Relaxed structures: TaRh3

Films of TaRh3 with (0001) faces were cut to different thicknesses. Each has the bulk's composition, and bare surfaces. The in-plane lattice was held at the bulk's, and all atoms relaxed.

TaRh3 (R-3m), relaxed in r2SCAN:
{"group": "R-3m", "cell": {"a": 5.483, "c": 19.95}, "sites": [["Rh", "9e", 0, 0.5, 0], ["Rh", "18h", 0.0057, 0.5028, 0.2227], ["Ta", "3a", 0, 0, 0], ["Ta", "6c", 0, 0, 0.219]]}

TaRh3 (R-3m), relaxed in PBEsol:
{"group": "R-3m", "cell": {"a": 5.457, "c": 19.86}, "sites": [["Rh", "9e", 0, 0.5, 0], ["Rh", "18h", 0.0059, 0.5029, 0.2226], ["Ta", "3a", 0, 0, 0], ["Ta", "6c", 0, 0, 0.2192]]}

TaRh3 (R-3m), relaxed in r2SCAN+SOC:
{"group": "R-3m", "cell": {"a": 5.483, "c": 19.949}, "sites": [["Rh", "9e", 0, 0.5, 0], ["Rh", "18h", 0.0055, 0.5028, 0.2227], ["Ta", "3a", 0, 0, 0], ["Ta", "6c", 0, 0, 0.219]]}

The (0001) surface of TaRh3 (R-3m), 4.4 Å film, relaxed in r2SCAN:
8
Lattice="5.4827 0 0 -2.7414 4.7482 0 0 0 15.2231" pbc="T T F"
Rh 1.351 0.78 6.527
Rh 4.132 0.78 6.527
Rh 2.741 3.188 6.527
Ta 0 3.165 6.709
Ta 0 0 8.514
Rh -1.351 2.385 8.696
Rh 1.351 2.385 8.696
Rh 0 4.725 8.696

The (0001) surface of TaRh3 (R-3m), 4.4 Å film, relaxed in PBEsol:
8
Lattice="5.457 0 0 -2.7285 4.7259 0 0 0 15.2231" pbc="T T F"
Rh 1.343 0.775 6.54
Rh 4.114 0.775 6.54
Rh 2.728 3.175 6.54
Ta 0 3.151 6.683
Ta 0 0 8.54
Rh -1.343 2.375 8.684
Rh 1.343 2.375 8.684
Rh 0 4.701 8.684

The (0001) surface of TaRh3 (R-3m), 4.4 Å film, relaxed in r2SCAN+SOC:
8
Lattice="5.4826 0 0 -2.7413 4.7481 0 0 0 15.2231" pbc="T T F"
Rh 1.352 0.781 6.526
Rh 4.131 0.781 6.526
Rh 2.741 3.187 6.526
Ta 0 3.165 6.711
Ta 0 0 8.512
Rh -1.352 2.385 8.697
Rh 1.352 2.385 8.697
Rh 0 4.727 8.697

The (0001) surface of TaRh3 (R-3m), 11.0 Å film, relaxed in r2SCAN:
20
Lattice="5.4827 0 0 -2.7414 4.7482 0 0 0 21.843" pbc="T T F"
Rh 1.355 0.782 6.51
Rh 4.128 0.782 6.51
Rh 2.741 3.184 6.51
Ta 0 3.165 6.69
Ta 0 0 8.606
Rh 2.741 0.038 8.717
Rh 1.404 2.355 8.717
Rh 4.079 2.355 8.717
Rh 1.371 0.791 10.921
Rh 4.112 0.791 10.921
Ta 0 3.165 10.921
Rh 2.741 3.165 10.921
Rh 0 1.545 13.126
Rh -1.404 3.976 13.126
Rh 1.404 3.976 13.126
Ta 2.741 1.583 13.237
Ta 0 3.165 15.153
Rh 1.386 0.8 15.333
Rh 4.096 0.8 15.333
Rh 2.741 3.147 15.333

The (0001) surface of TaRh3 (R-3m), 11.0 Å film, relaxed in PBEsol:
20
Lattice="5.457 0 0 -2.7285 4.7259 0 0 0 21.843" pbc="T T F"
Rh 1.349 0.779 6.534
Rh 4.108 0.779 6.534
Rh 2.728 3.168 6.534
Ta 0 3.151 6.691
Ta 0 0 8.627
Rh 2.728 0.037 8.726
Rh 1.396 2.344 8.726
Rh 4.061 2.344 8.726
Rh 1.364 0.788 10.921
Rh 4.093 0.788 10.921
Ta 0 3.151 10.921
Rh 2.728 3.151 10.921
Rh 0 1.538 13.117
Rh -1.396 3.957 13.117
Rh 1.396 3.957 13.117
Ta 2.728 1.575 13.216
Ta 0 3.151 15.152
Rh 1.38 0.797 15.309
Rh 4.077 0.797 15.309
Rh 2.728 3.133 15.309

The (0001) surface of TaRh3 (R-3m), 11.0 Å film, relaxed in r2SCAN+SOC:
20
Lattice="5.4826 0 0 -2.7413 4.7481 0 0 0 21.843" pbc="T T F"
Rh 1.355 0.782 6.51
Rh 4.127 0.782 6.51
Rh 2.741 3.183 6.51
Ta 0 3.165 6.69
Ta 0 0 8.608
Rh 2.741 0.037 8.717
Rh 1.403 2.355 8.717
Rh 4.08 2.355 8.717
Rh 1.371 0.791 10.921
Rh 4.112 0.791 10.921
Ta 0 3.165 10.921
Rh 2.741 3.165 10.921
Rh 0 1.545 13.126
Rh -1.403 3.975 13.126
Rh 1.403 3.975 13.126
Ta 2.741 1.583 13.235
Ta 0 3.165 15.153
Rh 1.386 0.8 15.333
Rh 4.096 0.8 15.333
Rh 2.741 3.147 15.333

The (0001) surface of TaRh3 (R-3m), 17.7 Å film, relaxed in r2SCAN:
32
Lattice="5.4827 0 0 -2.7414 4.7482 0 0 0 28.4628" pbc="T T F"
Rh 1.354 0.782 6.49
Rh 4.129 0.782 6.49
Rh 2.741 3.185 6.49
Ta 0 3.165 6.682
Ta 0 0 8.589
Rh 2.741 0.038 8.699
Rh 1.404 2.355 8.699
Rh 4.079 2.355 8.699
Rh 1.366 0.788 10.905
Rh 4.117 0.788 10.905
Ta 0 3.165 10.926
Rh 2.741 3.171 10.905
Rh 0 1.556 13.115
Rh -1.394 3.97 13.115
Rh 1.394 3.97 13.115
Ta 2.741 1.583 13.177
Rh 1.348 0.778 15.348
Rh 4.135 0.778 15.348
Ta 0 3.165 15.286
Rh 2.741 3.192 15.348
Ta 2.741 1.583 17.537
Rh 0 1.577 17.558
Rh -1.376 3.96 17.558
Rh 1.376 3.96 17.558
Rh -1.338 2.393 19.764
Rh 1.338 2.393 19.764
Rh 0 4.71 19.764
Ta 0 0 19.874
Ta 2.741 1.583 21.78
Rh 0 1.563 21.973
Rh -1.388 3.967 21.973
Rh 1.388 3.967 21.973

The (0001) surface of TaRh3 (R-3m), 17.7 Å film, relaxed in PBEsol:
32
Lattice="5.457 0 0 -2.7285 4.7259 0 0 0 28.4628" pbc="T T F"
Rh 1.348 0.778 6.529
Rh 4.109 0.778 6.529
Rh 2.728 3.17 6.529
Ta 0 3.151 6.696
Ta 0 0 8.626
Rh 2.728 0.037 8.723
Rh 1.397 2.344 8.723
Rh 4.06 2.344 8.723
Rh 1.36 0.785 10.919
Rh 4.097 0.785 10.919
Ta 0 3.151 10.938
Rh 2.728 3.156 10.919
Rh 0 1.548 13.121
Rh -1.388 3.952 13.121
Rh 1.388 3.952 13.121
Ta 2.728 1.575 13.179
Rh 1.34 0.774 15.342
Rh 4.117 0.774 15.342
Ta 0 3.151 15.283
Rh 2.728 3.178 15.342
Rh 0 1.57 17.543
Ta 2.728 1.575 17.525
Rh -1.369 3.941 17.543
Rh 1.369 3.941 17.543
Rh -1.332 2.382 19.74
Rh 1.332 2.382 19.74
Rh 0 4.688 19.74
Ta 0 0 19.837
Ta 2.728 1.575 21.767
Rh 0 1.556 21.934
Rh -1.381 3.948 21.934
Rh 1.381 3.948 21.934

The (0001) surface of TaRh3 (R-3m), 17.7 Å film, relaxed in r2SCAN+SOC:
32
Lattice="5.4826 0 0 -2.7413 4.7481 0 0 0 28.4628" pbc="T T F"
Rh 1.354 0.782 6.49
Rh 4.129 0.782 6.49
Rh 2.741 3.185 6.49
Ta 0 3.165 6.681
Ta 0 0 8.591
Rh 2.741 0.037 8.699
Rh 1.403 2.355 8.699
Rh 4.08 2.355 8.699
Rh 1.366 0.788 10.905
Rh 4.117 0.788 10.905
Ta 0 3.165 10.926
Rh 2.741 3.171 10.905
Rh 0 1.557 13.115
Rh -1.393 3.97 13.115
Rh 1.393 3.97 13.115
Ta 2.741 1.583 13.176
Rh 1.348 0.778 15.348
Rh 4.135 0.778 15.348
Ta 0 3.165 15.286
Rh 2.741 3.191 15.348
Ta 2.741 1.583 17.537
Rh 0 1.577 17.558
Rh -1.376 3.96 17.558
Rh 1.376 3.96 17.558
Rh -1.338 2.393 19.764
Rh 1.338 2.393 19.764
Rh 0 4.711 19.764
Ta 0 0 19.871
Ta 2.741 1.583 21.782
Rh 0 1.563 21.972
Rh -1.387 3.966 21.972
Rh 1.387 3.966 21.972
